Relaxed structures: Ta

In pure Ta, one Ta atom in 32 was replaced by Zr, Nb or Au. All runs used one cell of 32 atoms, in which the atoms and the lattice relaxed.

Zr substituting for Ta in Ta (Im-3m), 1 in 32, relaxed in PBEsol (Quantum ESPRESSO):
{"group": "Fm-3m", "cell": {"a": 13.145}, "sites": [["Ta", "4b", 0, 0, 0.5], ["Ta", "8c", 0.25, 0.25, 0.25], ["Ta", "24d", 0, 0.25, 0.25], ["Ta", "24e", 0, 0, 0.2504], ["Ta", "32f", 0.1247, 0.1247, 0.3753], ["Ta", "32f", 0.1269, 0.1269, 0.1269], ["Zr", "4a", 0, 0, 0]]}

Nb substituting for Ta in Ta (Im-3m), 1 in 32, relaxed in PBEsol (Quantum ESPRESSO):
{"group": "Fm-3m", "cell": {"a": 13.119}, "sites": [["Nb", "4a", 0, 0, 0], ["Ta", "4b", 0, 0, 0.5], ["Ta", "8c", 0.25, 0.25, 0.25], ["Ta", "24d", 0, 0.25, 0.25], ["Ta", "24e", 0, 0, 0.2513], ["Ta", "32f", 0.1246, 0.1246, 0.1246], ["Ta", "32f", 0.1252, 0.1252, 0.3748]]}

Au substituting for Ta in Ta (Im-3m), 1 in 32, relaxed in PBEsol (Quantum ESPRESSO):
{"group": "Fm-3m", "cell": {"a": 13.108}, "sites": [["Au", "4a", 0, 0, 0], ["Ta", "4b", 0, 0, 0.5], ["Ta", "8c", 0.25, 0.25, 0.25], ["Ta", "24d", 0, 0.25, 0.25], ["Ta", "24e", 0, 0, 0.2521], ["Ta", "32f", 0.1254, 0.1254, 0.3746], ["Ta", "32f", 0.1261, 0.1261, 0.1261]]}
